Relaxed structures: Ti2NbMoN4

One point defect at a time was put into Ti2NbMoN4: N vacancy (next to 3 Nb and 3 Ti); Nb-on-Ti antisite (site 1 of 2). The perfect cell has 32 atoms. Its lattice was held, and the atoms relaxed.

Ti2NbMoN4 (P3m1), spin-polarized, relaxed in PBEsol (VASP):
{"group": "P3m1", "cell": {"a": 2.868, "c": 11.095}, "sites": [["Mo", "1a", 0, 0, 0.7442], ["N", "1b", "1/3", "2/3", 0.1343], ["N", "1b", "1/3", "2/3", 0.3787], ["N", "1c", "2/3", "1/3", 0.6221], ["N", "1c", "2/3", "1/3", 0.8651], ["Nb", "1a", 0, 0, 0.0048], ["Ti", "1a", 0, 0, 0.2555], ["Ti", "1a", 0, 0, 0.4954]]}

A neutral N vacancy (next to 3 Nb and 3 Ti) in Ti2NbMoN4 (P3m1), 32-atom cell, spin-polarized, relaxed in PBEsol (VASP):
{"group": "P3m1", "cell": {"a": 5.735, "c": 11.095}, "sites": [["Mo", "1c", "2/3", "1/3", 0.2561], ["Mo", "3d", 0.1659, 0.3318, 0.256], ["N", "1a", 0, 0, 0.6258], ["N", "1b", "1/3", "2/3", 0.1329], ["N", "1b", "1/3", "2/3", 0.3781], ["N", "3d", 0.0008, 0.5004, 0.8656], ["N", "3d", 0.0019, 0.5009, 0.6214], ["N", "3d", 0.3334, 0.1667, 0.3778], ["N", "3d", 0.3338, 0.1669, 0.1341], ["Nb", "1c", "2/3", "1/3", 0.9953], ["Nb", "3d", 0.1715, 0.3431, 0.998], ["Ti", "1c", "2/3", "1/3", 0.5044], ["Ti", "1c", "2/3", "1/3", 0.7454], ["Ti", "3d", 0.1656, 0.3313, 0.5042], ["Ti", "3d", 0.1704, 0.3408, 0.7417]]}

A neutral Nb-on-Ti antisite (site 1 of 2) in Ti2NbMoN4 (P3m1), 32-atom cell, spin-polarized, relaxed in PBEsol (VASP):
{"group": "P3m1", "cell": {"a": 5.735, "c": 11.095}, "sites": [["Mo", "1a", 0, 0, 0.2557], ["Mo", "3d", 0.5002, 0.0004, 0.2558], ["N", "1b", "1/3", "2/3", 0.6198], ["N", "1b", "1/3", "2/3", 0.8673], ["N", "1c", "2/3", "1/3", 0.135], ["N", "1c", "2/3", "1/3", 0.3773], ["N", "3d", 0.1667, 0.3333, 0.135], ["N", "3d", 0.1668, 0.3335, 0.3778], ["N", "3d", 0.3365, 0.1683, 0.6205], ["N", "3d", 0.337, 0.1685, 0.8669], ["Nb", "1a", 0, 0, 0.7442], ["Nb", "1a", 0, 0, 0.9978], ["Nb", "3d", 0.0006, 0.5003, 0.9961], ["Ti", "1a", 0, 0, 0.5014], ["Ti", "3d", 0.0003, 0.5002, 0.5038], ["Ti", "3d", 0.0032, 0.5016, 0.7446]]}
